Crystal record: KYZnCl6 (P312)

KYZnCl6 was derived from KYCoCl6 (P312) by replacing Co by Zn.

How was it computed?
PBEsol: plane-wave DFT (VASP), gave the structure
HSE06: hybrid DFT (Quantum ESPRESSO), at the PBEsol geometry
PET-OMat-S: machine-learned potential, relaxed for itself
r2SCAN: meta-GGA DFT (VASP), relaxed for itself

Computing times, on virtual CPUs of a shared Intel Xeon server
Method | k-points | One run
PBEsol (VASP) | 5×5×4 | not given
r2SCAN (VASP) | 5×5×4 | not given
r2SCANh (VASP) | 3×3×2 | not given
HSE06 (Quantum ESPRESSO) | 3×3×2 | 9.9 min on 8 CPUs
PET-OMat-S | n/a | under 1 s on 1 CPU
One run is the wall time to compute the 9-atom cell from scratch, at fixed geometry with those k-points, plus any analysis of its bands, orbitals and charges, which differs between methods.

Where are the atoms?
data_KYZnCl6
_symmetry_space_group_name_H-M 'P312'
_symmetry_Int_Tables_number 149
_cell_length_a 6.584
_cell_length_b 6.584
_cell_length_c 6.845
_cell_angle_alpha 90
_cell_angle_beta 90
_cell_angle_gamma 120
loop_
_atom_site_label
_atom_site_fract_x
_atom_site_fract_y
_atom_site_fract_z
Cl1 0.3784 0.0187 0.2884
K1 0 0 0
Zn1 0.6667 0.3333 0.5
Y1 0.3333 0.6667 0.5

K has 6 Cl at 3.13 Å; Y has 6 Cl at 2.62 Å; Zn has 6 Cl at 2.46 Å.

What does the calculation predict?
Property | Method and value
Band gap (eV) | PBEsol gives 4.26, HSE06 gives 5.76, r2SCAN gives 4.93
Formation energy (eV/atom) | PBEsol gives −1.876, PET-OMat-S gives −2.028
Volume per atom (Å³) | PBEsol gives 28.55, PET-OMat-S gives 30.30, r2SCAN gives 28.92
Mean static permittivity | PBEsol gives 7.7
Bulk modulus (GPa) | PBEsol gives 17, PET-OMat-S gives 16
Harmonic-mean electron mass (m_e) | PBEsol gives 0.736
Mean electronic permittivity | PBEsol gives 2.87

In PBEsol the gap is nearly direct; the valence edge is mainly Cl p; the conduction edge is mainly Y d and Zn s.

What is known of its stability?
At 0 K, PBEsol finds no imaginary vibration at the zone centre.